K2PdF3Cl (Amm2)

The starting structure is a calculated one, made by putting other elements into a structure from the Materials Project or the Crystallography Open Database and relaxing it with the learned potential PET-OMat.

HSE06: hybrid DFT (our DFT code), gave the structure
r2SCAN: meta-GGA DFT (our DFT code), relaxed for itself
r2SCAN+SOC: meta-GGA DFT (our DFT code), at the HSE06 geometry

Computing times, on virtual CPUs of a shared AMD EPYC server
Method | k-points | One run
HSE06 (our DFT code) | 7×4×4 | 92 s on 2 CPUs
r2SCAN (our DFT code) | 7×4×4 | 57 s on 1 CPU
MS0 (VASP) | 7×4×4 | not given
r2SCAN+SOC (our DFT code) | 7×4×4 | 78 s on 1 CPU
HSEsol (our DFT code) | 4×2×2 | 37 s on 1 CPU
One run is the wall time to compute the 7-atom cell from scratch, at fixed geometry with those k-points, plus any analysis of its bands, orbitals and charges, which differs between methods.

Property | Method and value
Band gap (eV) | HSE06 gives 3.47, r2SCAN gives 1.69, r2SCAN+SOC gives 1.79
Formation energy (eV/atom) | HSE06 gives −2.123, r2SCAN gives −2.195
Volume per atom (Å³) | HSE06 gives 20.78, r2SCAN gives 19.74

In HSE06 the gap is indirect. PBEsol+DMFT in the program w2dynamics has no result, as its Monte Carlo chains stayed in different states.

At 0 K, PBEsol in our DFT code finds no imaginary vibration at the zone centre.

data_K2PdF3Cl
_symmetry_space_group_name_H-M 'Amm2'
_symmetry_Int_Tables_number 38
_cell_length_a 3.658
_cell_length_b 9.722
_cell_length_c 8.18
_cell_angle_alpha 90
_cell_angle_beta 90
_cell_angle_gamma 90
loop_
_atom_site_label
_atom_site_fract_x
_atom_site_fract_y
_atom_site_fract_z
F1 0.5 0 0.9721
F2 0.5 0.298 0.2337
Cl1 0.5 0 0.4511
K1 0 0.2176 0.0027
Pd1 0.5 0 0.7276

K has 6 F at 2.74 to 2.87 Å; Pd has 1 Cl at 2.26 and 3 F at 1.96 to 2.00 Å.